Relaxed structures: ZnPVO5

One point defect at a time was put into ZnPVO5: P vacancy; P-on-V antisite; Zn vacancy. The perfect cell has 32 atoms. Its lattice was held, and the atoms relaxed.

ZnPVO5 (C2/c), spin-polarized, relaxed in HSE06:
{"group": "C2/c", "cell": {"a": 7.287, "b": 8.079, "c": 7.085, "beta": 118.11}, "sites": [["O", "4e", 0, 0.0851, 0.25], ["O", "8f", 0.02, 0.2512, 0.5823], ["O", "8f", 0.1829, 0.4831, 0.8533], ["P", "4e", 0, 0.3567, 0.75], ["V", "4a", 0, 0, 0], ["Zn", "4e", 0, 0.3139, 0.25]]}

ZnPVO5 (C2/c), spin-polarized, relaxed in PBEsol:
{"group": "C2/c", "cell": {"a": 7.278, "b": 7.997, "c": 7.072, "beta": 117.86}, "sites": [["O", "4e", 0, 0.0776, 0.25], ["O", "8f", 0.0217, 0.2501, 0.5813], ["O", "8f", 0.1834, 0.4865, 0.8542], ["P", "4e", 0, 0.3578, 0.75], ["V", "4a", 0, 0, 0], ["Zn", "4e", 0, 0.3102, 0.25]]}

ZnPVO5 (C2/c), spin-polarized, relaxed in r2SCAN:
{"group": "C2/c", "cell": {"a": 7.255, "b": 8.096, "c": 7.062, "beta": 118.02}, "sites": [["O", "4e", 0, 0.086, 0.25], ["O", "8f", 0.0216, 0.2516, 0.582], ["O", "8f", 0.1833, 0.4838, 0.8547], ["P", "4e", 0, 0.3568, 0.75], ["V", "4a", 0, 0, 0], ["Zn", "4e", 0, 0.3139, 0.25]]}

ZnPVO5 (C2/c), spin-polarized, relaxed in r2SCAN+D3(BJ):
{"group": "C2/c", "cell": {"a": 7.22, "b": 8.084, "c": 7.036, "beta": 117.93}, "sites": [["O", "4e", 0, 0.0861, 0.25], ["O", "8f", 0.0233, 0.2514, 0.5823], ["O", "8f", 0.1836, 0.4837, 0.856], ["P", "4e", 0, 0.3567, 0.75], ["V", "4a", 0, 0, 0], ["Zn", "4e", 0, 0.314, 0.25]]}

A neutral P vacancy in ZnPVO5 (C2/c), 32-atom cell, spin-polarized, relaxed in HSE06:
31
Lattice="7.2869 0 -0.0007 -0.3056 -4.0395 -6.2489 -0.3056 4.0395 -6.2489" pbc="T T T"
O 1.172 -0.143 -11.599
O 5.756 -0.631 -10.987
O 3.161 -0.13 -10.321
V 5.201 0.044 -9.281
O 4.751 -1.996 -8.93
O 1.307 2.333 -8.846
O 6.606 -0.153 -8.521
P 4.172 -2.864 -7.812
Zn 0.529 -1.467 -7.811
O 4.172 0.719 -7.812
Zn 4.172 2.557 -7.812
O 1.739 -0.153 -7.103
O -0.249 2.333 -6.776
O 3.594 -1.996 -6.693
V 3.144 0.044 -6.342
V -0.265 3.832 -6.327
O 6.876 -2.005 -5.772
O 3.148 1.99 -5.72
O 5.183 -0.13 -5.302
Zn 2.709 -2.512 -4.811
P 6.193 -1.156 -4.715
P 2.457 2.883 -4.659
O 2.588 -0.631 -4.636
Zn 5.941 1.528 -4.564
O -0.114 -0.143 -4.024
O 5.502 -2.05 -3.654
O 1.774 2.034 -3.602
V 1.629 -0.208 -3.047
O 3.453 0.168 -2.138
O 0.834 0.627 -1.562
O 5.503 0.168 -0.987

A neutral P vacancy in ZnPVO5 (C2/c), 32-atom cell, spin-polarized, relaxed in PBEsol:
31
Lattice="7.2782 0 0.0164 -0.32 -3.9983 -6.2528 -0.32 3.9983 -6.2528" pbc="T T T"
O 1.141 -0.116 -11.597
O 5.713 -0.6 -10.976
O 3.14 -0.114 -10.304
V 5.169 0.041 -9.273
O 4.711 -1.965 -8.948
O 1.267 2.268 -8.875
O 6.592 -0.156 -8.502
P 4.149 -2.831 -7.806
Zn 0.51 -1.452 -7.814
O 4.149 0.692 -7.806
Zn 4.149 2.523 -7.806
O 1.706 -0.156 -7.109
O -0.247 2.268 -6.753
O 3.587 -1.965 -6.663
V 3.129 0.041 -6.339
V -0.28 3.801 -6.326
O 6.855 -2.014 -5.753
O 3.151 1.974 -5.742
O 5.158 -0.114 -5.307
Zn 2.672 -2.475 -4.773
P 6.168 -1.145 -4.7
P 2.45 2.853 -4.659
O 2.585 -0.6 -4.635
Zn 5.945 1.524 -4.586
O -0.122 -0.116 -4.031
O 5.467 -2.025 -3.616
O 1.762 1.985 -3.606
V 1.619 -0.197 -3.05
O 3.429 0.149 -2.12
O 0.83 0.633 -1.561
O 5.508 0.149 -0.986

A neutral P vacancy in ZnPVO5 (C2/c), 32-atom cell, spin-polarized, relaxed in r2SCAN:
31
Lattice="7.2549 0 0.003 -0.3075 -4.0481 -6.2341 -0.3075 4.0481 -6.2341" pbc="T T T"
O 1.168 -0.134 -11.571
O 5.722 -0.63 -10.955
O 3.148 -0.124 -10.276
V 5.173 0.049 -9.253
O 4.731 -2.001 -8.913
O 1.303 2.308 -8.832
O 6.593 -0.152 -8.485
P 4.15 -2.868 -7.791
Zn 0.522 -1.484 -7.792
O 4.15 0.731 -7.791
Zn 4.15 2.566 -7.791
O 1.707 -0.152 -7.097
O -0.258 2.308 -6.753
O 3.569 -2.001 -6.668
V 3.127 0.049 -6.328
V -0.269 3.832 -6.311
O 6.845 -2.017 -5.751
O 3.154 2.006 -5.71
O 5.152 -0.124 -5.306
Zn 2.694 -2.513 -4.772
P 6.155 -1.155 -4.705
O 2.578 -0.63 -4.627
Zn 5.914 1.535 -4.576
P 2.452 2.893 -4.643
O -0.123 -0.134 -4.013
O 5.453 -2.042 -3.638
O 1.763 2.031 -3.596
V 1.622 -0.216 -3.04
O 3.436 0.164 -2.137
O 0.83 0.638 -1.558
O 5.479 0.164 -0.977

A neutral P vacancy in ZnPVO5 (C2/c), 32-atom cell, spin-polarized, relaxed in r2SCAN+D3(BJ):
31
Lattice="7.2198 0 0.0065 -0.309 -4.0421 -6.2167 -0.309 4.0421 -6.2167" pbc="T T T"
O 1.159 -0.132 -11.537
O 5.685 -0.626 -10.924
O 3.129 -0.123 -10.232
V 5.144 0.052 -9.226
O 4.712 -1.997 -8.886
O 1.291 2.292 -8.808
O 6.566 -0.142 -8.464
P 4.126 -2.862 -7.767
Zn 0.516 -1.483 -7.77
O 4.126 0.732 -7.767
Zn 4.126 2.564 -7.767
O 1.686 -0.142 -7.07
O -0.259 2.292 -6.732
O 3.541 -1.997 -6.647
V 3.109 0.052 -6.308
V -0.271 3.818 -6.295
O 6.815 -2.016 -5.735
O 3.146 2.006 -5.689
O 5.123 -0.123 -5.301
Zn 2.671 -2.509 -4.749
P 6.121 -1.153 -4.694
O 2.567 -0.626 -4.609
Zn 5.89 1.533 -4.568
P 2.44 2.889 -4.623
O -0.126 -0.132 -4.003
O 5.416 -2.036 -3.628
O 1.747 2.026 -3.582
V 1.612 -0.224 -3.028
O 3.418 0.164 -2.134
O 0.825 0.634 -1.553
O 5.453 0.164 -0.967

A neutral P-on-V antisite in ZnPVO5 (C2/c), 32-atom cell, spin-polarized, relaxed in HSE06 (doubtful: the cell's symmetry or starting geometry may have kept it from a lower structure):
{"group": "P-1", "cell": {"a": 7.287, "b": 7.447, "c": 7.447, "alpha": 65.7, "beta": 87.65, "gamma": 87.65}, "sites": [["O", "2i", 0.0112, 0.1921, 0.1762], ["O", "2i", 0.0134, 0.3192, 0.802], ["O", "2i", 0.1312, 0.2888, 0.4663], ["O", "2i", 0.2148, 0.5355, 0.0286], ["O", "2i", 0.2341, 0.8983, 0.9617], ["O", "2i", 0.2427, 0.6037, 0.5395], ["O", "2i", 0.2906, 0.9621, 0.4686], ["O", "2i", 0.3773, 0.2006, 0.0408], ["O", "2i", 0.4955, 0.2071, 0.6938], ["O", "2i", 0.4986, 0.3227, 0.3228], ["P", "1d", 0.5, 0, 0], ["P", "2i", 0.1056, 0.7216, 0.0127], ["P", "2i", 0.3857, 0.7679, 0.4884], ["V", "1g", 0, 0.5, 0.5], ["V", "2i", 0.2556, 0.2522, 0.252], ["Zn", "2i", 0.1556, 0.0508, 0.6857], ["Zn", "2i", 0.3314, 0.4322, 0.8133]]}

A neutral P-on-V antisite in ZnPVO5 (C2/c), 32-atom cell, spin-polarized, relaxed in PBEsol (doubtful: the cell's symmetry or starting geometry may have kept it from a lower structure):
{"group": "P-1", "cell": {"a": 7.278, "b": 7.429, "c": 7.429, "alpha": 65.13, "beta": 87.42, "gamma": 87.42}, "sites": [["O", "2i", 0.0124, 0.1882, 0.1662], ["O", "2i", 0.0138, 0.7069, 0.208], ["O", "2i", 0.1276, 0.2993, 0.4501], ["O", "2i", 0.2248, 0.5394, 0.0377], ["O", "2i", 0.2419, 0.5874, 0.5607], ["O", "2i", 0.2473, 0.9145, 0.9398], ["O", "2i", 0.2687, 0.9586, 0.4572], ["O", "2i", 0.3783, 0.2034, 0.0428], ["O", "2i", 0.4849, 0.7829, 0.2961], ["O", "2i", 0.4969, 0.3076, 0.3322], ["P", "1d", 0.5, 0, 0], ["P", "2i", 0.1188, 0.7312, 0.0146], ["P", "2i", 0.3748, 0.7659, 0.4851], ["V", "1g", 0, 0.5, 0.5], ["V", "2i", 0.2528, 0.2453, 0.2544], ["Zn", "2i", 0.1158, 0.0722, 0.689], ["Zn", "2i", 0.3676, 0.4387, 0.8167]]}

A neutral P-on-V antisite in ZnPVO5 (C2/c), 32-atom cell, spin-polarized, relaxed in r2SCAN (doubtful: the cell's symmetry or starting geometry may have kept it from a lower structure):
{"group": "P-1", "cell": {"a": 7.255, "b": 7.439, "c": 7.439, "alpha": 65.93, "beta": 87.61, "gamma": 87.61}, "sites": [["O", "2i", 0.0109, 0.191, 0.1799], ["O", "2i", 0.0253, 0.3249, 0.8039], ["O", "2i", 0.1296, 0.2868, 0.468], ["O", "2i", 0.214, 0.5361, 0.0283], ["O", "2i", 0.2266, 0.8989, 0.9709], ["O", "2i", 0.2457, 0.6059, 0.5292], ["O", "2i", 0.2948, 0.9627, 0.4706], ["O", "2i", 0.3784, 0.2011, 0.0403], ["O", "2i", 0.4826, 0.2042, 0.6902], ["O", "2i", 0.4998, 0.3283, 0.3185], ["P", "1d", 0.5, 0, 0], ["P", "2i", 0.101, 0.7207, 0.0126], ["P", "2i", 0.3897, 0.768, 0.4887], ["V", "1g", 0, 0.5, 0.5], ["V", "2i", 0.257, 0.2532, 0.2526], ["Zn", "2i", 0.1629, 0.0514, 0.6888], ["Zn", "2i", 0.322, 0.4291, 0.8107]]}

A neutral P-on-V antisite in ZnPVO5 (C2/c), 32-atom cell, spin-polarized, relaxed in r2SCAN+D3(BJ) (doubtful: the cell's symmetry or starting geometry may have kept it from a lower structure):
{"group": "P-1", "cell": {"a": 7.22, "b": 7.422, "c": 7.422, "alpha": 66.0, "beta": 87.57, "gamma": 87.57}, "sites": [["O", "2i", 0.0102, 0.1903, 0.1803], ["O", "2i", 0.0295, 0.3265, 0.8038], ["O", "2i", 0.1283, 0.286, 0.4681], ["O", "2i", 0.2148, 0.5367, 0.0291], ["O", "2i", 0.2243, 0.8996, 0.9757], ["O", "2i", 0.2477, 0.6063, 0.5241], ["O", "2i", 0.295, 0.9627, 0.4703], ["O", "2i", 0.3801, 0.2017, 0.0405], ["O", "2i", 0.4776, 0.2024, 0.6899], ["O", "2i", 0.4997, 0.6707, 0.6821], ["P", "1d", 0.5, 0, 0], ["P", "2i", 0.1, 0.7208, 0.0136], ["P", "2i", 0.3908, 0.7682, 0.4878], ["V", "1g", 0, 0.5, 0.5], ["V", "2i", 0.2569, 0.2532, 0.2526], ["Zn", "2i", 0.1651, 0.0519, 0.6903], ["Zn", "2i", 0.322, 0.4293, 0.8101]]}

A neutral Zn vacancy in ZnPVO5 (C2/c), 32-atom cell, spin-polarized, relaxed in HSE06:
31
Lattice="7.2869 0 -0.0007 -0.3056 -4.0395 -6.2489 -0.3056 4.0395 -6.2489" pbc="T T T"
O 1.216 -0.136 -11.608
O 5.822 -0.639 -10.941
O 3.189 -0.156 -10.301
V 5.077 0.002 -9.352
O 4.847 -1.996 -8.886
O 1.271 2.042 -8.853
O 6.801 0.257 -8.522
P 4.172 -2.836 -7.812
O 4.172 0.496 -7.812
P 0.529 1.141 -7.811
Zn 4.172 2.508 -7.812
O 1.543 0.257 -7.102
O -0.214 2.042 -6.77
O 3.497 -1.996 -6.738
V -0.295 -3.98 -6.295
V 3.268 0.002 -6.272
O 3.289 2.076 -5.849
O 6.827 -2.123 -5.548
O 5.156 -0.156 -5.322
Zn 6.279 1.512 -4.824
P 2.536 2.871 -4.751
O 2.522 -0.639 -4.682
Zn 2.371 -2.527 -4.551
P 6.114 -1.168 -4.623
O -0.158 -0.136 -4.014
O 1.823 1.916 -3.826
O 5.362 -1.963 -3.525
V 1.658 0.06 -3.079
O 3.473 0.164 -2.182
O 0.834 0.434 -1.562
O 5.483 0.164 -0.943

A neutral Zn vacancy in ZnPVO5 (C2/c), 32-atom cell, spin-polarized, relaxed in PBEsol:
31
Lattice="7.2782 0 0.0164 -0.32 -3.9983 -6.2528 -0.32 3.9983 -6.2528" pbc="T T T"
O 1.195 -0.122 -11.607
O 5.787 -0.631 -10.939
O 3.171 -0.147 -10.275
V 5.061 0 -9.347
O 4.835 -1.961 -8.886
O 1.266 2.041 -8.859
O 6.781 0.248 -8.53
P 4.149 -2.809 -7.806
O 4.149 0.516 -7.806
P 0.51 1.14 -7.814
Zn 4.149 2.471 -7.806
O 1.517 0.248 -7.081
O -0.246 2.041 -6.768
O 3.463 -1.961 -6.725
V -0.302 -3.938 -6.295
V 3.237 0 -6.265
O 3.285 2.023 -5.818
O 6.826 -2.107 -5.575
O 5.127 -0.147 -5.337
Zn 6.216 1.498 -4.815
O 2.511 -0.631 -4.672
P 2.522 2.836 -4.728
P 6.096 -1.162 -4.631
Zn 2.402 -2.501 -4.543
O -0.175 -0.122 -4.021
O 1.792 1.892 -3.784
O 5.333 -1.975 -3.54
V 1.642 0.061 -3.08
O 3.466 0.148 -2.187
O 0.83 0.421 -1.561
O 5.472 0.148 -0.919

A neutral Zn vacancy in ZnPVO5 (C2/c), 32-atom cell, spin-polarized, relaxed in r2SCAN:
31
Lattice="7.2549 0 0.003 -0.3075 -4.0481 -6.2341 -0.3075 4.0481 -6.2341" pbc="T T T"
O 1.206 -0.127 -11.584
O 5.787 -0.652 -10.922
O 3.168 -0.151 -10.264
V 5.048 0.003 -9.336
O 4.825 -2.006 -8.87
O 1.281 2.043 -8.827
O 6.778 0.248 -8.516
P 4.15 -2.845 -7.791
O 4.15 0.515 -7.791
P 0.522 1.142 -7.792
Zn 4.15 2.508 -7.791
O 1.522 0.248 -7.066
O -0.236 2.043 -6.758
O 3.475 -2.006 -6.711
V -0.299 -3.986 -6.277
V 3.252 0.003 -6.245
O 3.285 2.084 -5.831
O 6.812 -2.125 -5.529
O 5.132 -0.151 -5.317
Zn 6.242 1.514 -4.806
O 2.513 -0.652 -4.659
P 2.522 2.88 -4.737
P 6.085 -1.169 -4.61
Zn 2.366 -2.534 -4.541
O -0.161 -0.127 -4
O 1.795 1.923 -3.819
O 5.322 -1.964 -3.517
V 1.652 0.062 -3.074
O 3.457 0.157 -2.18
O 0.83 0.45 -1.558
O 5.457 0.157 -0.934

A neutral Zn vacancy in ZnPVO5 (C2/c), 32-atom cell, spin-polarized, relaxed in r2SCAN+D3(BJ):
31
Lattice="7.2198 0 0.0065 -0.309 -4.0421 -6.2167 -0.309 4.0421 -6.2167" pbc="T T T"
O 1.198 -0.126 -11.559
O 5.752 -0.651 -10.892
O 3.147 -0.151 -10.228
V 5.017 0.003 -9.31
O 4.803 -2.003 -8.845
O 1.283 2.041 -8.796
O 6.747 0.244 -8.499
P 4.126 -2.84 -7.767
O 4.126 0.511 -7.767
P 0.516 1.139 -7.77
Zn 4.126 2.503 -7.767
O 1.505 0.244 -7.035
O 3.449 -2.003 -6.688
O -0.25 2.041 -6.744
V -0.301 -3.979 -6.258
V 3.235 0.003 -6.224
O 3.275 2.08 -5.81
O 6.789 -2.12 -5.509
O 5.106 -0.151 -5.306
Zn 6.209 1.513 -4.784
P 2.507 2.875 -4.722
P 6.054 -1.167 -4.595
O 2.5 -0.651 -4.642
Zn 2.353 -2.529 -4.533
O -0.165 -0.126 -3.982
O 1.772 1.922 -3.808
O 5.286 -1.962 -3.507
V 1.643 0.063 -3.065
O 3.44 0.157 -2.176
O 0.825 0.459 -1.553
O 5.43 0.157 -0.924
